LaLuScAg3 (I4/mmm)

This crystal was built from LaSc2Ag3 (P4/mmm) by replacing 50% of the Sc by Lu in an ordered pattern.

r2SCAN: meta-GGA DFT, gave the structure
HSE06: hybrid DFT, relaxed for itself
PBEsol: plane-wave DFT, relaxed for itself

Computing times, on virtual CPUs of a shared Intel Xeon server
Method | k-points | One run
r2SCAN | 6×6×6 | 2.9 min on 2 CPUs
PBEsol | 6×6×6 | 3.4 min on 1 CPU
r2SCAN+rVV10+SOC | 6×6×6 | 3.6 min on 4 CPUs
HSE06 | 6×6×6 | 1.9 min on 16 CPUs
One run is the wall time to compute the 12-atom cell from scratch, at fixed geometry with those k-points, plus any analysis of its bands, orbitals and charges, which differs between methods.

HSE06 tends to make a metal's bands too wide and its moments too large, so a GGA is often nearer to measurement. The density of states is a broadened average over interpolated bands, and can be 20% or more from the value at the Fermi level itself.

The crystal is tetragonal (I4/mmm). Its primitive cell in POSCAR format:
LaLuScAg3
1.0
-3.5394 3.5394 0
-3.5394 -3.5394 0
3.5394 0 11.0095
Lu Sc Ag La
2 2 6 2
Direct
0.1733 0.1733 0.3466
0.8267 0.8267 0.6534
0.671 0.671 0.342
0.329 0.329 0.658
0.25 0.75 0.5
0.75 0.25 0.5
0.1008 0.6008 0.2017
0.6008 0.1008 0.2017
0.3992 0.8992 0.7983
0.8992 0.3992 0.7983
0 0 0
0.5 0.5 0

At 0 K, r2SCAN finds no imaginary vibration at the zone centre. Its r2SCAN energy of mixing from LaSc2Ag3 and LaLu2Ag3 in the P4/mmm structure is +5 meV/atom.

Property | Method and value
Formation energy (eV/atom) | r2SCAN gives −0.280, HSE06 gives −0.282, PBEsol gives −0.284
Volume per atom (Å³) | r2SCAN gives 22.99, HSE06 gives 23.54, PBEsol gives 22.19
Bulk modulus (GPa) | PBEsol gives 77
Density of states within 0.4 eV of E_F (states/eV per atom) | r2SCAN gives 0.83, HSE06 gives 0.68, PBEsol gives 0.91
Shear modulus (GPa) | PBEsol gives 30
Debye temperature from elasticity (K) | PBEsol gives 224

It has no band gap in r2SCAN. It has none in HSE06 either.